Relaxed structures: In2SeS

Sheets with different numbers of (001) layers were taken from layered In2SeS, stacked as in the bulk. Indices refer to the conventional cell of the ordered crystal (Pm). On the hexagonal axes of the simpler crystal in which S and Se aren't told apart, (001) is of the type {0001}. Each sheet stands free in vacuum, and its atoms and in-plane lattice relaxed.

A sheet of In2SeS (Pm), 1 layer, relaxed in PBE+D3(BJ) (VASP):
8
Lattice="3.9497 0 0 0 6.8301 0 0 0 18.4247" pbc="T T F"
Se 1.975 3.475 6.474
S 0 0.06 6.66
In 0 2.321 7.815
In 1.975 5.769 7.814
In 0 2.321 10.611
In 1.975 5.768 10.612
S 0 0.059 11.766
Se 1.975 3.475 11.952

A sheet of In2SeS (Pm), 2 layers, relaxed in r2SCAN+D3(BJ) (VASP):
16
Lattice="3.9439 0 0 0 6.8192 0 0 0 26.5938" pbc="T T F"
Se 1.972 3.47 6.422
S 0 0.056 6.601
In 0 2.315 7.732
In 1.972 5.759 7.737
In 0 2.313 10.52
In 1.972 5.759 10.529
S 0 0.06 11.66
Se 1.972 3.463 11.829
Se 1.972 5.822 14.767
S 0 2.403 14.935
In 1.972 1.292 16.073
In 0 4.661 16.068
In 1.972 1.289 18.864
In 0 4.661 18.858
S 0 2.407 19.998
Se 1.972 5.815 20.17

A sheet of In2SeS (Pm), 2 layers, relaxed in PBE+D3(BJ) (VASP):
16
Lattice="3.9544 0 0 0 6.8367 0 0 0 26.5938" pbc="T T F"
Se 1.977 3.48 6.453
S 0 0.058 6.636
In 0 2.321 7.787
In 1.977 5.777 7.791
In 0 2.32 10.581
In 1.977 5.776 10.589
S 0 0.062 11.738
Se 1.977 3.474 11.912
Se 1.977 5.837 14.687
S 0 2.407 14.856
In 1.977 1.296 16.013
In 0 4.67 16.007
In 1.977 1.293 18.81
In 0 4.669 18.802
S 0 2.411 19.964
Se 1.977 5.828 20.137
